Relaxed structures: Pb4SSeTe2

The Se and Te atoms of Pb4SSeTe2 were arranged in different patterns on the sites that they share. All patterns used one cell of 16 atoms with 6 of these sites, and the atoms and the lattice relaxed.

Pb4SSeTe2 (Pmmm), relaxed in PBE:
{"group": "Pmmm", "cell": {"a": 4.499, "b": 6.371, "c": 9.008}, "sites": [["Pb", "1a", 0, 0, 0], ["Pb", "1c", 0, 0, 0.5], ["Pb", "2t", 0.5, 0.5, 0.2415], ["S", "1e", 0, 0.5, 0], ["Se", "1g", 0, 0.5, 0.5], ["Te", "2s", 0.5, 0, 0.2497]]}
